Computed properties of Li3LaPBi (P3m1)

Li3LaPBi was derived from Li3LaPAs (P3m1; itself made from Li3LaP2 by substitution) by replacing As by Bi.

How was it computed?
VASP relaxed the cell in PBE, with PBE PAW potentials (Li_sv, P, La, Bi_d), a 520 eV cutoff, Gaussian smearing of 0.02 eV. That geometry also served for G0W0@PBE (ABINIT). A copy was also relaxed with the machine-learned potential SevenNet-0 and r2SCAN (VASP).

Computing times, on virtual CPUs of a shared server
Method | k-points | One run
PBE (VASP) | 6×6×4 | not given
r2SCAN (VASP) | 6×6×4 | not given
HSE06 (PySCF) | 4×4×2 | 44 min on 1 CPU
G0W0@PBE (ABINIT) | 3×3×2 | not given
SevenNet-0 | n/a | under 1 s on 1 CPU
One run is the wall time to compute the 6-atom cell from scratch, at fixed geometry with those k-points, plus any analysis of its bands, orbitals and charges, which differs between methods.

The G0W0@PBE k-mesh misses a band edge, which was reached by a step of 0.27 eV along the PBE bands. Spin-orbit coupling is left out of the properties listed below, though the crystal holds Bi. The formation energy's elemental references include orthorhombic P.

Where are the atoms?
The crystal is trigonal (P3m1). Its primitive cell in extended XYZ format, in Å:
6
Lattice="4.4877 0 0 -2.2439 3.8865 0 0 0 7.2636" pbc="T T T"
Li 0 0 3.751
Li 2.244 1.295 2.512
Li 0 2.591 4.446
P 0 2.591 1.843
Bi 2.244 1.295 5.394
La 0 0 0.213

What is known of its stability?
At 0 K, PBE finds no imaginary vibration at the zone centre.

What does the calculation predict?
Property | Method and value
Band gap (eV) | PBE gives 0.21, G0W0@PBE gives 0.36, r2SCAN gives 0.45
Formation energy (eV/atom) | PBE gives −0.850, SevenNet-0 gives −0.847, r2SCAN gives −0.971
Volume per atom (Å³) | PBE gives 21.11, SevenNet-0 gives 21.26, r2SCAN gives 21.21
Bulk modulus (GPa) | PBE gives 45, SevenNet-0 gives 48
Harmonic-mean electron mass (m_e) | r2SCAN gives 0.422
Harmonic-mean hole mass (m_e) | r2SCAN gives 0.28